Relaxed structures from a DFT study of Si on O's site in La2O3 (P-3m1)

They can include metastable forms and reference structures, such as a clean host or a free molecule. Learned potentials proposed many of the starting structures, and made any amorphous part.

A periodic cell (La24O35Si, charge +3, net moment 1 μB), relaxed in HSE06:
60
Lattice="7.8705 0 -6.1266 -3.9353 6.8161 -6.1266 3.9353 6.8161 6.1266" pbc="T T T"
Si 4.932 9.623 -9.036
O 5.942 5.783 -8.342
O 1.882 5.765 -8.2
La 2.056 8.053 -7.694
La 3.923 4.61 -7.591
La 6.062 7.731 -7.173
O 3.919 6.923 -6.249
O 2.048 10.122 -6.195
O 1.987 3.398 -6.109
O 5.811 3.504 -6.117
O 7.834 6.463 -6.063
O 7.791 13.47 -6.098
O -0.219 6.968 -5.997
O 5.976 10.338 -5.93
La 7.623 2.1 -5.442
La 3.922 2.304 -4.64
La -2.009 5.686 -4.637
La 1.978 5.683 -4.63
La -0.029 9.015 -4.551
La 3.931 9.077 -4.556
La 7.859 9.22 -4.578
La 5.941 12.532 -4.49
La 6.019 5.512 -4.44
O 5.918 7.858 -4.06
O 6.029 1.242 -3.978
O 0.003 4.544 -4.01
O 3.964 4.594 -3.955
O 3.886 11.395 -4.016
O 1.963 7.952 -3.94
O 7.98 3.917 -3.809
O -2.405 8.342 -3.844
O 7.875 11.419 -3.825
O 3.99 2.255 -2.24
O 1.997 5.681 -2.229
O 9.695 5.676 -2.248
O 7.805 9.131 -2.211
O 1.903 12.479 -2.166
O 6.012 5.652 -2.102
O 3.936 9.107 -2.138
O -0.064 2.211 -2.04
O 0.006 8.912 -2.035
La 9.685 7.876 -1.722
La 2.059 1.131 -1.6
La 0.033 4.573 -1.635
La 3.932 4.515 -1.503
La 2.02 7.903 -1.511
La 5.897 7.975 -1.523
La -0.131 11.284 -1.518
La 3.873 11.375 -1.522
La 7.853 4.728 -1.03
O 2.023 3.425 -0.12
O 3.889 6.728 0.028
O 7.899 6.892 -0.046
O 1.921 10.349 0.101
La 1.979 5.593 1.457
La 3.91 9.103 1.496
La 5.8 5.696 1.604
O 1.928 7.918 2.064
O 5.878 7.97 2.148
O 3.916 4.463 2.177

A periodic cell (La24O35Si, charge +2), relaxed in HSE06:
60
Lattice="7.8705 0 -6.1266 -3.9353 6.8161 -6.1266 3.9353 6.8161 6.1266" pbc="T T T"
O 5.856 5.692 -8.412
O 1.914 5.754 -8.246
La 3.929 4.583 -7.736
La 5.955 7.884 -7.565
La 1.915 7.628 -6.891
O 5.845 3.565 -6.298
O 5.639 10.079 -6.29
O -3.795 6.825 -6.157
O 4.019 6.809 -6.248
O 7.783 6.834 -6.247
O 1.888 3.424 -6.084
O -0.191 6.781 -6.109
O 1.998 10.243 -6.098
La 8.054 2.294 -5.01
La 3.817 2.348 -4.947
La -2.048 5.718 -4.66
La 5.903 5.481 -4.575
La 7.85 9.031 -4.597
La 3.982 9.094 -4.576
La 5.826 12.54 -4.575
La 1.87 5.523 -4.463
La -0.064 9.119 -4.512
O 5.915 1.233 -4.302
O 8.06 4.49 -4.08
O 1.945 7.873 -4.126
O 3.79 4.521 -3.961
O 5.913 7.889 -3.968
O 7.759 11.323 -4.044
O -0.101 4.484 -3.925
O 3.968 11.336 -3.914
O -2.092 8.06 -3.843
Si 5.93 2.451 -3.055
O 4.394 2.067 -2.323
O 5.894 5.666 -2.18
O 9.859 5.679 -2.166
O 3.903 9.035 -2.184
O 1.97 12.478 -2.229
O 0.039 2.23 -2.103
O 1.935 5.617 -2.11
O 0.023 9.081 -2.149
O 7.843 9.069 -2.117
La 2.088 1.09 -1.647
La 7.868 4.532 -1.568
La -0.122 4.56 -1.552
La 5.862 7.878 -1.571
La 3.974 4.495 -1.522
La 1.95 7.915 -1.518
La 9.833 7.92 -1.546
La 3.89 11.294 -1.506
La 0.024 11.368 -1.514
O 2.195 3.196 -0.072
O 7.851 6.666 -0.067
O 3.929 6.737 -0.029
O 1.978 10.198 -0.031
La 5.93 5.633 1.469
La 2.046 5.697 1.503
La 3.914 9.068 1.516
O 5.955 7.977 2.098
O 3.945 4.542 2.197
O 1.947 7.948 2.168

A periodic cell (La24O35Si, charge +1, net moment 1 μB), relaxed in HSE06:
60
Lattice="7.8705 0 -6.1266 -3.9353 6.8161 -6.1266 3.9353 6.8161 6.1266" pbc="T T T"
Si 4.08 7.831 -9.014
O 5.969 5.857 -8.309
O 1.842 5.792 -8.183
La 3.977 4.732 -7.616
La 1.789 7.931 -7.18
La 6.208 8 -7.175
O 5.931 3.84 -6.191
O 2.019 10.189 -6.192
O 5.877 10.203 -6.183
O 1.925 3.437 -6.023
O -0.168 7.005 -6.01
O 3.913 6.715 -5.915
O 5.758 1.202 -5.16
La 7.753 2.486 -5.215
La 3.824 2.325 -4.692
La 5.865 5.647 -4.557
La -2.03 5.78 -4.596
La 2.009 5.652 -4.546
La 3.963 9.104 -4.544
La 7.967 9.162 -4.469
La 5.95 12.607 -4.516
La -0.142 9.096 -4.424
O -0.035 4.586 -3.951
O 1.928 7.987 -4.002
O 5.987 7.981 -4.015
O 7.889 4.45 -3.948
O 3.907 4.486 -3.888
O 4 11.353 -3.935
O 7.863 11.37 -3.899
O -2.261 8.246 -3.592
O 4.076 2.14 -2.27
O 5.858 5.63 -2.215
O 2.016 5.68 -2.179
O 9.839 5.665 -2.157
O 3.969 9.059 -2.16
O 2.031 12.457 -2.223
O 0.088 9.078 -2.054
O -0.036 2.303 -2.007
O 7.889 9.137 -2.046
La 1.999 1.079 -1.575
La -0.033 4.668 -1.599
La 3.949 4.459 -1.497
La 7.859 4.538 -1.517
La 2.054 7.91 -1.477
La 5.923 7.872 -1.505
La 9.779 7.876 -1.487
La 3.935 11.311 -1.499
La 0.057 11.404 -1.469
O 7.596 6.543 -0.188
O 0.298 13.521 -0.121
O 2.09 3.347 0.008
O 0.118 6.778 -0.02
O 3.917 6.78 -0.02
O 1.996 10.279 0.081
La 5.929 5.644 1.494
La 1.986 5.665 1.54
La 3.921 9.131 1.555
O 5.861 7.941 2.147
O 3.946 4.521 2.205
O 1.987 7.94 2.186

A periodic cell (La24O35Si), relaxed in HSE06:
60
Lattice="7.8705 0 -6.1266 -3.9353 6.8161 -6.1266 3.9353 6.8161 6.1266" pbc="T T T"
Si 4.03 8.037 -8.889
O 6.047 5.825 -8.28
O 1.806 5.736 -8.171
La 4.001 4.809 -7.624
La 1.834 7.925 -7.263
La 6.22 7.984 -7.195
O 5.915 3.83 -6.169
O -3.612 6.713 -6.203
O 5.959 10.235 -6.133
O 1.897 3.397 -6.001
O -0.17 7.019 -5.985
O 3.911 6.677 -5.835
O 5.739 1.164 -5.222
La 7.736 2.488 -5.17
La 3.82 2.317 -4.697
La 5.85 5.647 -4.562
La 2.006 5.664 -4.55
La 3.956 9.093 -4.564
La -2.01 5.843 -4.541
La 7.953 9.204 -4.474
La 5.94 12.607 -4.501
La -0.133 9.111 -4.447
O 7.905 4.506 -3.971
O 1.93 7.993 -3.977
O 5.992 7.988 -4.022
O 3.99 11.343 -3.95
O 3.896 4.466 -3.887
O -0.03 4.582 -3.949
O 7.888 11.424 -3.889
O -2.277 8.271 -3.594
O 4.048 2.132 -2.282
O 5.852 5.628 -2.227
O 2.028 5.683 -2.183
O 3.969 9.051 -2.179
O 2.028 12.453 -2.219
O 9.83 5.679 -2.139
O 0.086 9.09 -2.068
O 7.877 9.169 -2.053
O -0.036 2.282 -2.037
La 2.002 1.075 -1.565
La 7.846 4.523 -1.552
La 0.01 4.635 -1.578
La 3.95 4.441 -1.505
La 2.046 7.915 -1.479
La 5.926 7.88 -1.511
La 9.767 7.904 -1.496
La 3.911 11.289 -1.492
La 0.049 11.408 -1.453
O 7.54 6.553 -0.18
O 2.101 3.353 -0.019
O 5.898 3.388 -0.036
O 0.156 6.77 -0.027
O 3.916 6.796 -0.012
O 1.991 10.256 0.059
La 5.917 5.641 1.486
La 1.987 5.695 1.539
La 3.927 9.131 1.556
O 3.929 4.537 2.217
O 5.859 7.933 2.156
O 1.966 7.961 2.178

A periodic cell (La24O35Si, charge -1, net moment 1 μB), relaxed in HSE06:
60
Lattice="7.8705 0 -6.1266 -3.9353 6.8161 -6.1266 3.9353 6.8161 6.1266" pbc="T T T"
O 1.92 5.536 -8.347
O 6.015 5.606 -8.284
Si 3.919 9.074 -7.889
La 6.301 7.77 -7.684
La 3.97 4.576 -7.64
La 1.669 7.704 -7.626
O -0.03 6.665 -6.23
O 5.898 3.37 -6.124
O -3.903 6.831 -6.117
O 3.902 6.349 -5.967
O 6.234 10.39 -6.015
La 3.946 9.1 -4.763
La 3.9 2.205 -4.591
La 7.866 2.263 -4.635
La 2.021 5.612 -4.616
La 5.806 5.633 -4.621
La -1.898 5.665 -4.614
La 7.891 9.149 -4.629
La 0.023 9.2 -4.618
La 5.977 12.442 -4.618
O 1.992 7.938 -4.108
O 5.902 7.973 -4.098
O 3.913 11.357 -4.09
O 5.843 1.069 -3.984
O 7.862 4.634 -3.986
O -1.862 7.925 -3.998
O 3.931 4.414 -3.879
O 0.039 4.513 -3.928
O 7.965 11.406 -3.918
O 3.934 9.092 -2.269
O -0.003 2.271 -2.156
O 2.003 5.682 -2.195
O 5.793 5.802 -2.222
O 0.158 9.131 -2.217
O 7.849 9.118 -2.207
O 1.947 12.468 -2.195
O 3.838 2.193 -2.125
O 9.838 5.812 -2.137
La 2.067 7.924 -1.574
La 5.879 8.057 -1.564
La 3.863 11.3 -1.567
La 1.887 1.08 -1.495
La 0.101 4.491 -1.5
La 3.945 4.485 -1.502
La 7.803 4.974 -1.545
La 9.826 8.062 -1.504
La -0.049 11.384 -1.5
O 0.149 6.845 -0.073
O 7.754 6.937 -0.062
O 1.942 3.43 -0.007
O 3.889 6.901 0.003
O 5.861 10.145 -0.006
O 2.055 10.231 0.003
O 5.537 3.665 0.166
La 5.825 5.677 1.511
La 1.939 5.753 1.518
La 3.935 9.088 1.502
O 3.828 4.614 2.243
O 5.858 7.942 2.213
O 1.968 8.005 2.198

A periodic cell (La24O35Si, charge -2), relaxed in HSE06:
60
Lattice="7.8705 0 -6.1266 -3.9353 6.8161 -6.1266 3.9353 6.8161 6.1266" pbc="T T T"
O 1.934 5.496 -8.37
O 6.027 5.614 -8.253
Si 3.938 9.091 -7.922
La 1.664 7.684 -7.705
La 6.289 7.822 -7.71
La 3.989 4.578 -7.641
O -0.025 6.605 -6.197
O 5.858 3.383 -6.122
O -3.889 6.791 -6.121
O 6.353 10.411 -5.955
O 3.873 6.339 -5.95
La 3.934 9.086 -4.801
La 3.874 2.207 -4.6
La 7.87 2.271 -4.563
La 1.993 5.623 -4.623
La 5.774 5.633 -4.628
La -1.884 5.657 -4.6
La 7.905 9.137 -4.623
La 0.022 9.22 -4.628
La 6.006 12.408 -4.627
O 1.992 7.948 -4.118
O 5.892 7.974 -4.117
O 3.92 11.339 -4.119
O 5.8 1.041 -4.03
O 7.842 4.682 -4.03
O -1.835 7.905 -4.027
O 3.899 4.409 -3.89
O 0.036 4.498 -3.888
O 8.002 11.396 -3.887
O 3.935 9.088 -2.285
O 1.994 5.688 -2.191
O 5.756 5.8 -2.245
O 7.849 9.107 -2.191
O 0.178 9.153 -2.246
O 1.962 12.467 -2.195
O 3.817 2.194 -2.129
O 0 2.272 -2.107
O 9.833 5.822 -2.128
La 7.791 4.944 -1.584
La 2.063 7.933 -1.577
La 5.87 8.044 -1.578
La 3.87 11.285 -1.578
La 1.882 1.067 -1.47
La 0.1 4.502 -1.468
La 3.936 4.477 -1.516
La 9.823 8.061 -1.468
La -0.055 11.391 -1.514
O 0.195 6.905 -0.064
O 7.699 6.942 -0.064
O 1.967 3.455 0.005
O 3.887 6.926 0.005
O 5.829 10.127 0.004
O 2.087 10.21 0.005
O 5.516 3.696 0.174
La 5.841 5.683 1.501
La 1.945 5.766 1.526
La 3.935 9.087 1.521
O 3.837 4.639 2.236
O 5.845 7.941 2.239
O 1.988 8.007 2.24

A periodic cell (La24O35Si, charge +6), relaxed in DD-RSH-CAM:
60
Lattice="7.8705 0 -6.1266 -3.9353 6.8161 -6.1266 3.9353 6.8161 6.1266" pbc="T T T"
O 5.406 8.435 -9.623
Si 4.094 9.193 -9.034
O 5.902 5.711 -8.402
O 1.815 5.788 -8.227
La 3.878 4.606 -7.648
O 4.129 9.252 -7.423
La 1.817 8.003 -7.264
La 6.007 7.626 -7.2
O 2.109 3.382 -6.156
O 5.91 3.402 -6.101
O 3.958 6.599 -6.056
O -3.802 6.832 -6.102
O -0.195 7.017 -6.063
O 7.814 6.365 -6.041
La 7.948 2.302 -5.625
O 4.227 11.34 -4.877
La 3.954 2.352 -4.693
La -2.006 5.702 -4.628
La 3.836 9.072 -4.55
La 7.994 9.155 -4.612
La 5.962 5.543 -4.457
La 2.096 5.694 -4.519
La -0.138 9.118 -4.427
La 5.984 12.836 -4.399
O 5.924 8.027 -4.27
O 0.058 4.565 -4.082
O 7.733 11.423 -4.067
O 3.996 4.543 -3.859
O 1.879 7.993 -3.866
O 7.925 3.867 -3.552
O 6.743 1.525 -3.44
O 4.053 2.172 -2.31
O 7.872 9.152 -2.299
O 2.16 12.375 -2.303
O 2.012 5.715 -2.169
O 3.939 9.187 -2.155
O 0.084 2.264 -2.071
O 9.843 5.659 -2.095
O 6.01 5.803 -2.056
La 2.167 1.033 -1.715
La 0.036 4.641 -1.711
La 9.772 7.961 -1.666
La 5.94 8.106 -1.588
O -0.08 9.064 -1.636
La 3.956 4.495 -1.458
La 2.02 7.928 -1.459
La 0.159 11.444 -1.497
La 3.962 11.343 -1.198
La 7.91 4.913 -1.128
O 2.071 3.421 0.046
O 8.204 7.138 -0.01
O 3.849 6.671 0.149
O 2.007 10.442 0.106
O 5.5 3.322 0.155
La 1.998 5.6 1.543
La 5.798 5.611 1.476
La 3.989 9.037 1.562
O 1.964 7.93 2.095
O 5.948 7.899 2.063
O 3.937 4.517 2.33

A periodic cell (La24O35Si, charge +5, net moment 1 μB), relaxed in DD-RSH-CAM:
60
Lattice="7.8705 0 -6.1266 -3.9353 6.8161 -6.1266 3.9353 6.8161 6.1266" pbc="T T T"
O 5.343 8.432 -9.65
Si 4.017 9.178 -9.073
O 5.943 5.777 -8.398
O 1.834 5.785 -8.19
La 3.935 4.624 -7.603
O 4.031 9.207 -7.468
La 6.049 7.718 -7.238
La 1.79 7.991 -7.246
O 2.112 3.399 -6.114
O 5.923 3.441 -6.124
O 7.819 6.438 -6.052
O -3.823 6.813 -6.123
O -0.219 7.013 -6.077
O 4.051 6.607 -6.015
La 7.936 2.301 -5.651
La 3.981 2.343 -4.671
La -2.006 5.703 -4.63
La 3.9 9.057 -4.556
O 4.068 11.384 -4.638
La 2.119 5.652 -4.541
La 7.954 9.204 -4.549
La 5.983 5.574 -4.434
La -0.105 9.112 -4.43
La 5.989 12.751 -4.403
O 0.047 4.57 -4.08
O 5.946 7.981 -4.061
O 1.95 7.959 -3.95
O 7.811 11.449 -3.91
O 4.031 4.537 -3.847
O 7.878 3.863 -3.564
O 6.667 1.523 -3.499
O 4.044 2.17 -2.297
O 2.11 12.391 -2.283
O 2.03 5.704 -2.193
O 9.794 5.668 -2.177
O 3.949 9.177 -2.153
O 7.884 9.159 -2.231
O 0.076 2.274 -2.088
O 6.052 5.768 -1.989
O -0.008 9.003 -1.922
La 2.14 1.031 -1.729
La 0.035 4.669 -1.715
La 9.777 7.937 -1.686
La 5.951 8.085 -1.559
La 2.041 7.917 -1.503
La 0.096 11.391 -1.501
La 3.973 4.494 -1.448
La 3.937 11.35 -1.288
La 7.961 4.867 -1.077
O 2.047 3.434 0.024
O 8.273 7.097 0.03
O 5.492 3.326 0.14
O 3.836 6.701 0.103
O 1.974 10.433 0.084
La 2 5.628 1.519
La 5.794 5.604 1.492
La 3.987 9.061 1.537
O 5.953 7.912 2.046
O 1.971 7.953 2.082
O 3.912 4.523 2.305

A periodic cell (La24O35Si, charge +4), relaxed in DD-RSH-CAM:
60
Lattice="7.8705 0 -6.1266 -3.9353 6.8161 -6.1266 3.9353 6.8161 6.1266" pbc="T T T"
O 5.29 8.38 -9.758
Si 3.933 9.087 -9.068
O 5.91 5.796 -8.429
O 1.863 5.788 -8.172
La 3.932 4.618 -7.623
La 5.96 7.823 -7.273
La 1.825 7.967 -7.27
O 5.885 3.477 -6.154
O 2.165 3.404 -6.065
O 7.783 6.474 -6.088
O 3.958 6.799 -6.126
O -0.254 7.062 -6.09
O 5.904 10.241 -6.129
La 7.871 2.273 -5.66
La 3.977 2.339 -4.685
La -2.045 5.68 -4.684
La 2.077 5.637 -4.588
La 7.853 9.203 -4.587
La 3.937 9.088 -4.525
La 6.025 5.554 -4.439
La -0.173 9.042 -4.439
La 5.948 12.671 -4.438
O 0.005 4.572 -4.098
O 5.918 7.91 -3.99
O 1.925 7.96 -3.994
O 3.964 11.394 -3.991
O 4.026 4.561 -3.901
O 7.806 11.431 -3.905
O 6.578 1.452 -3.634
O 7.804 3.801 -3.63
O 4.032 2.204 -2.301
O 9.732 5.628 -2.301
O 2.013 5.672 -2.228
O 7.856 9.131 -2.227
O 1.938 12.458 -2.226
O 0.001 2.273 -2.13
O 3.935 9.088 -2.094
O 6.047 5.717 -2.046
O -0.039 8.944 -2.047
La 2.096 1.088 -1.737
La -0.026 4.68 -1.737
La 9.737 7.862 -1.736
La 4.001 4.509 -1.496
La 1.992 7.889 -1.537
La 5.944 8.005 -1.536
La -0.064 11.319 -1.496
La 3.871 11.369 -1.536
La 7.953 4.657 -1.146
O 2.038 3.389 -0.026
O 5.88 3.399 -0.002
O 11.754 6.767 -0.028
O 8.208 6.91 0.037
O 3.834 6.644 0.061
O 1.871 10.396 0.062
La 2.007 5.612 1.443
La 5.81 5.606 1.54
La 3.934 9.087 1.48
O 1.94 7.94 2.03
O 5.926 7.933 2.029
O 3.905 4.454 2.227

A periodic cell (La24O35Si, charge +3, net moment 1 μB), relaxed in DD-RSH-CAM:
60
Lattice="7.8705 0 -6.1266 -3.9353 6.8161 -6.1266 3.9353 6.8161 6.1266" pbc="T T T"
Si 4.919 9.623 -9.039
O 5.945 5.787 -8.348
O 1.88 5.757 -8.196
La 2.045 8.046 -7.701
La 3.928 4.61 -7.588
La 6.067 7.721 -7.176
O 3.923 6.924 -6.256
O 2.057 10.119 -6.204
O 1.994 3.39 -6.108
O 5.814 3.501 -6.113
O 7.821 6.45 -6.06
O 7.791 13.47 -6.089
O -0.249 6.978 -5.981
O 5.988 10.351 -5.922
La 7.618 2.095 -5.44
La 3.925 2.302 -4.638
La -2.007 5.668 -4.637
La 1.983 5.68 -4.626
La 3.929 9.075 -4.56
La 7.85 9.232 -4.57
La -0.026 9.02 -4.548
La 5.947 12.523 -4.483
La 6.013 5.506 -4.436
O 5.917 7.856 -4.064
O 6.024 1.234 -3.981
O 0.012 4.536 -4.009
O 3.96 4.589 -3.955
O 3.882 11.395 -4.016
O 1.965 7.95 -3.945
O 7.994 3.912 -3.81
O -2.401 8.369 -3.841
O 7.875 11.419 -3.812
O 9.695 5.681 -2.25
O 3.987 2.256 -2.241
O 1.996 5.685 -2.237
O 7.805 9.132 -2.214
O 1.906 12.479 -2.167
O 6.016 5.651 -2.103
O 3.938 9.106 -2.145
O -0.066 2.215 -2.026
O 0.012 8.91 -2.035
La 9.682 7.876 -1.733
La 2.062 1.134 -1.596
La 0.038 4.583 -1.639
La 3.925 4.515 -1.512
La 2.025 7.898 -1.527
La 5.904 7.978 -1.531
La -0.136 11.285 -1.52
La 3.869 11.37 -1.523
La 7.856 4.733 -1.027
O 2.022 3.442 -0.132
O 7.9 6.888 -0.056
O 3.881 6.72 0.03
O 1.921 10.357 0.115
La 1.985 5.603 1.461
La 3.915 9.097 1.494
La 5.794 5.697 1.612
O 1.925 7.929 2.061
O 3.914 4.467 2.179
O 5.879 7.97 2.154

A periodic cell (La24O35Si, charge +2), relaxed in DD-RSH-CAM:
60
Lattice="7.8705 0 -6.1266 -3.9353 6.8161 -6.1266 3.9353 6.8161 6.1266" pbc="T T T"
O 5.855 5.688 -8.418
O 1.912 5.748 -8.252
La 3.932 4.588 -7.739
La 5.958 7.877 -7.566
La 1.922 7.623 -6.888
O 5.841 3.582 -6.297
O 7.784 6.855 -6.259
O 5.624 10.06 -6.291
O -3.778 6.831 -6.158
O 4.021 6.805 -6.246
O -0.19 6.772 -6.118
O 1.987 10.255 -6.087
La 8.07 2.291 -5
La 3.795 2.354 -4.956
La -2.043 5.716 -4.659
La 5.908 5.48 -4.568
La 7.856 9.033 -4.585
La 3.979 9.094 -4.577
La 5.824 12.54 -4.57
La 1.866 5.515 -4.454
La -0.062 9.119 -4.513
O 5.905 1.236 -4.312
O 8.063 4.492 -4.076
O 1.945 7.863 -4.143
O 3.79 4.518 -3.955
O 5.918 7.898 -3.971
O 7.755 11.325 -4.043
O -0.102 4.479 -3.917
O 3.97 11.341 -3.918
O -2.084 8.052 -3.844
Si 5.927 2.425 -3.066
O 4.411 2.066 -2.336
O 5.894 5.671 -2.18
O 9.859 5.686 -2.16
O 3.901 9.037 -2.187
O 0.028 9.084 -2.151
O 1.961 12.472 -2.232
O 0.033 2.235 -2.1
O 1.94 5.615 -2.109
O 7.848 9.072 -2.116
La 2.086 1.088 -1.648
La 7.868 4.538 -1.555
La -0.126 4.567 -1.552
La 5.862 7.881 -1.588
La 3.984 4.493 -1.523
La 1.95 7.913 -1.532
La 9.837 7.927 -1.541
La 3.882 11.295 -1.516
La 0.021 11.366 -1.521
O 2.199 3.182 -0.07
O 7.848 6.667 -0.062
O 3.927 6.737 -0.033
O 1.983 10.196 -0.033
O 5.813 10.236 0.048
La 5.928 5.635 1.474
La 2.051 5.704 1.518
La 3.911 9.068 1.527
O 5.951 7.978 2.102
O 3.942 4.546 2.202
O 1.945 7.95 2.179

A periodic cell (La24O35Si, charge +1, net moment 1 μB), relaxed in DD-RSH-CAM:
60
Lattice="7.8705 0 -6.1266 -3.9353 6.8161 -6.1266 3.9353 6.8161 6.1266" pbc="T T T"
Si 4.086 7.859 -9.018
O 5.965 5.86 -8.316
O 1.842 5.788 -8.185
La 3.985 4.737 -7.621
La 1.784 7.932 -7.183
La 6.211 8.008 -7.17
O 5.947 3.855 -6.188
O 2.012 10.188 -6.191
O 5.883 10.195 -6.177
O 1.928 3.428 -6.014
O -0.169 7.021 -6.009
O 3.9 6.681 -5.901
O 5.752 1.199 -5.175
La 7.749 2.5 -5.214
La 3.818 2.323 -4.688
La 5.855 5.643 -4.55
La -2.032 5.772 -4.595
La 2.012 5.645 -4.538
La 3.962 9.104 -4.548
La 7.967 9.164 -4.456
La 5.951 12.612 -4.505
La -0.143 9.101 -4.42
O 1.93 7.986 -4.011
O 5.984 7.982 -4.018
O 3.904 4.47 -3.886
O 7.896 4.458 -3.948
O -0.038 4.582 -3.95
O 4.004 11.352 -3.938
O 7.856 11.373 -3.9
O -2.268 8.244 -3.59
O 4.079 2.138 -2.275
O 5.857 5.629 -2.217
O 2.02 5.678 -2.183
O 9.837 5.664 -2.151
O 3.969 9.06 -2.171
O 2.039 12.452 -2.227
O 0.085 9.08 -2.057
O -0.037 2.305 -1.994
O 7.891 9.136 -2.047
La 1.996 1.077 -1.576
La -0.033 4.672 -1.603
La 3.95 4.46 -1.507
La 7.856 4.536 -1.517
La 2.056 7.904 -1.487
La 5.925 7.869 -1.51
La 9.783 7.878 -1.485
La 3.933 11.305 -1.51
La 0.062 11.409 -1.477
O 7.577 6.534 -0.192
O 0.311 13.506 -0.115
O 2.091 3.348 0.017
O 0.122 6.783 -0.026
O 3.914 6.784 -0.027
O 1.996 10.283 0.088
La 5.929 5.643 1.499
La 1.992 5.672 1.547
La 3.922 9.131 1.557
O 5.863 7.939 2.146
O 3.946 4.527 2.207
O 1.988 7.943 2.185

A periodic cell (La24O35Si), relaxed in DD-RSH-CAM:
60
Lattice="7.8705 0 -6.1266 -3.9353 6.8161 -6.1266 3.9353 6.8161 6.1266" pbc="T T T"
Si 4.035 8.05 -8.893
O 6.052 5.828 -8.28
O 1.803 5.729 -8.167
La 4.012 4.819 -7.621
La 1.829 7.922 -7.266
La 6.23 7.989 -7.191
O 5.934 3.847 -6.165
O -3.604 6.704 -6.198
O 5.986 10.229 -6.127
O 1.888 3.383 -5.996
O -0.18 7.033 -5.987
O 3.897 6.647 -5.82
O 5.733 1.163 -5.237
La 7.736 2.507 -5.164
La 3.809 2.318 -4.697
La 5.842 5.652 -4.553
La 3.959 9.088 -4.572
La 2 5.659 -4.547
La -2.009 5.84 -4.533
La 7.96 9.211 -4.463
La 5.949 12.608 -4.488
La -0.132 9.109 -4.447
O 7.906 4.521 -3.968
O 1.937 7.991 -3.984
O 5.994 7.994 -4.028
O 3.999 11.339 -3.958
O 3.89 4.457 -3.883
O -0.034 4.576 -3.945
O 7.888 11.428 -3.881
O -2.288 8.266 -3.588
O 4.043 2.127 -2.286
O 5.851 5.626 -2.225
O 2.036 5.681 -2.189
O 3.977 9.055 -2.195
O 2.029 12.448 -2.219
O 9.826 5.684 -2.134
O 0.086 9.09 -2.074
O 7.876 9.171 -2.056
O -0.043 2.285 -2.027
La 1.991 1.071 -1.568
La 7.843 4.531 -1.553
La 0.016 4.642 -1.583
La 3.951 4.439 -1.507
La 2.06 7.914 -1.497
La 5.928 7.876 -1.521
La 9.762 7.909 -1.502
La 3.906 11.283 -1.508
La 0.05 11.41 -1.458
O 7.517 6.549 -0.18
O 2.102 3.348 -0.017
O 5.885 3.383 -0.029
O 0.165 6.778 -0.039
O 3.917 6.801 -0.015
O 1.993 10.255 0.057
La 5.917 5.634 1.496
La 1.989 5.694 1.542
La 3.921 9.131 1.563
O 3.926 4.536 2.222
O 5.857 7.93 2.156
O 1.964 7.957 2.172

A periodic cell (La24O35Si, charge -1, net moment 1 μB), relaxed in DD-RSH-CAM:
60
Lattice="7.8705 0 -6.1266 -3.9353 6.8161 -6.1266 3.9353 6.8161 6.1266" pbc="T T T"
O 1.918 5.526 -8.355
O 6.023 5.598 -8.289
Si 3.934 9.083 -7.844
La 6.323 7.757 -7.711
La 3.973 4.574 -7.642
La 1.659 7.69 -7.646
O -0.021 6.652 -6.244
O 5.909 3.357 -6.124
O 3.893 6.293 -5.963
O 6.276 10.411 -6
La 3.949 9.105 -4.739
La 3.897 2.198 -4.589
La 7.87 2.264 -4.615
La 2.025 5.609 -4.612
La 5.787 5.627 -4.62
La -1.892 5.656 -4.615
La 0.028 9.217 -4.616
La 7.89 9.153 -4.626
La 5.988 12.433 -4.616
O 2 7.944 -4.112
O 5.895 7.976 -4.098
O 3.911 11.354 -4.088
O 5.844 1.064 -3.98
O 7.854 4.643 -3.992
O -1.851 7.92 -4.007
O 3.927 4.401 -3.871
O 0.042 4.51 -3.929
O 7.974 11.409 -3.91
O 3.935 9.094 -2.259
O -0.001 2.27 -2.164
O 2.005 5.684 -2.199
O 5.781 5.812 -2.23
O 0.169 9.134 -2.226
O 7.848 9.117 -2.213
O 1.942 12.467 -2.197
O 3.836 2.184 -2.125
O 9.833 5.819 -2.14
La 7.794 4.999 -1.567
La 2.073 7.92 -1.572
La 5.881 8.066 -1.559
La 3.853 11.301 -1.563
La 1.881 1.076 -1.502
La 0.109 4.485 -1.509
La 3.942 4.481 -1.504
La 9.828 8.069 -1.514
La -0.055 11.387 -1.5
O 0.153 6.856 -0.082
O 7.743 6.938 -0.068
O 0.033 0.026 0.007
O 1.93 3.427 -0.008
O 3.88 6.909 0.007
O 5.861 10.135 -0.002
O 2.063 10.236 0.008
O 5.493 3.701 0.175
La 5.817 5.677 1.516
La 1.934 5.761 1.52
La 3.936 9.088 1.499
O 5.857 7.942 2.215
O 1.969 8.008 2.197
O 3.816 4.621 2.254
